Tetragonal AlNb2GaSb2 from first principles

AlNb2GaSb2 was derived from GeNb2SiSb2 (P-4m2) by replacing Si by Ga, then replacing Ge by Al.

Method
We optimised the atoms and lattice with plane-wave r2SCAN in our DFT code, keeping the symmetry. For comparison we relaxed it with the hybrid HSE06 (our DFT code), PBEsol (our DFT code) and the machine-learned potential PET-OMat-S.

Computing times, on virtual CPUs of a shared AMD EPYC server
Method | k-points | One run
r2SCAN (our DFT code) | 10×10×5 | 69 s on 1 CPU
PBEsol (our DFT code) | 10×10×5 | 44 s on 1 CPU
MS2 (GPAW) | 10×10×5 | not given
mBEEF (VASP) | 10×10×5 | not given
HSE06 (our DFT code) | 8×8×4 | 65 s on 4 CPUs
PET-OMat-S | n/a | under 1 s on 1 CPU
PBEsol+DMFT (w2dynamics) | 10×10×4 | not given
One run is the wall time to compute the 6-atom cell from scratch, at fixed geometry with those k-points, plus any analysis of its bands, orbitals and charges, which differs between methods. DMFT's k-points and times are for primitive cells, which can have fewer atoms, and one run covers its bands and all the iterations of its loop.

HSE06 tends to make a metal's bands too wide and its moments too large, so a GGA is often nearer to measurement. The density of states is a broadened average over interpolated bands, and can be 20% or more from the value at the Fermi level itself.

Structure
Tetragonal, P-4m2 (No. 115), with a = 3.730 Å, c = 8.381 Å
Ga 1b (1/2, 1/2, 0)
Al 1a (0, 0, 0)
Nb 2g (1/2, 0, 0.256)
Sb 2g (0, 1/2, 0.380)

Stability
At 0 K, r2SCAN finds no imaginary vibration at the zone centre.

Properties
Property | Method and value
Formation energy (eV/atom) | r2SCAN gives −0.295, HSE06 gives −0.341, PBEsol gives −0.300, PET-OMat-S gives −0.244
Volume per atom (Å³) | r2SCAN gives 19.43, HSE06 gives 19.15, PBEsol gives 18.97, PET-OMat-S gives 19.72
Bulk modulus (GPa) | HSE06 gives 130, PBEsol gives 128, PET-OMat-S gives 115
Density of states at E_F (states/eV per atom) | r2SCAN gives 0.46, HSE06 gives 0.40, PBEsol gives 0.50
Shear modulus (GPa) | HSE06 gives 86, PBEsol gives 79, PET-OMat-S gives 52
Debye temperature from elasticity (K) | HSE06 gives 414, PBEsol gives 397, PET-OMat-S gives 327
Highest phonon at Γ (cm⁻¹) | r2SCAN gives 294, HSE06 gives 305, PBEsol gives 301, PET-OMat-S gives 284

It has no band gap in r2SCAN, and the states at the Fermi level are mainly Nb d. It has none in HSE06 either. Dynamical mean-field theory (PBEsol+DMFT in w2dynamics; U = 3 eV and J = 0.48 eV on Nb d; a static U of 2 eV on Sb p) describes the paramagnet at 600 K. Such results depend on U and J, and some true Mott insulators stay metals. The paramagnet is a Fermi liquid. It has a mass enhancement of 1.1 and no large unscreened d moment.